ZrTa2CN2 (P3m1)

ZrTa2CN2 was modelled from HfNb2CN2 (P3m1; itself made from NbN by substitution) by replacing Hf by Zr, then replacing Nb by Ta.

We optimised the atoms and lattice with plane-wave PBEsol, keeping the symmetry. For comparison we relaxed it with the machine-learned potential SevenNet-l3i5.

Computing times, on virtual CPUs of a shared Intel Xeon (Granite Rapids) server
Method | k-points | One run
PBEsol | 14×14×5 | 50 s on 1 CPU
SevenNet-l3i5 | n/a | under 1 s on 1 CPU
One run is the wall time to compute the 6-atom cell from scratch, at fixed geometry with those k-points, plus any analysis of its bands, orbitals and charges, which differs between methods.

A machine-learned potential finds that this structure, once disturbed, distorts and gains at least 8 meV per atom. The density of states is a broadened average over interpolated bands, and can be 20% or more from the value at the Fermi level itself. The formation energy's elemental references include diamond-cubic C.

The crystal is trigonal, P3m1 (No. 156), with a = 3.156 Å, c = 7.719 Å. Its sites are C 1b (1/3, 2/3, 0.346); N 1a (0, 0, 0.985), 1c (2/3, 1/3, 0.670); Ta 1b (1/3, 2/3, 0.829), 1a (0, 0, 0.502); Zr 1c (2/3, 1/3, 0.168).

Formation energy (eV/atom): PBEsol gives −1.161, SevenNet-l3i5 gives −1.050
Volume per atom (Å³): PBEsol gives 11.10, SevenNet-l3i5 gives 11.47
Bulk modulus (GPa): SevenNet-l3i5 gives 262
Density of states at E_F (states/eV per atom): PBEsol gives 0.38

It has no band gap in PBEsol.

At 0 K, SevenNet-l3i5 finds a vibration that is very soft or unstable.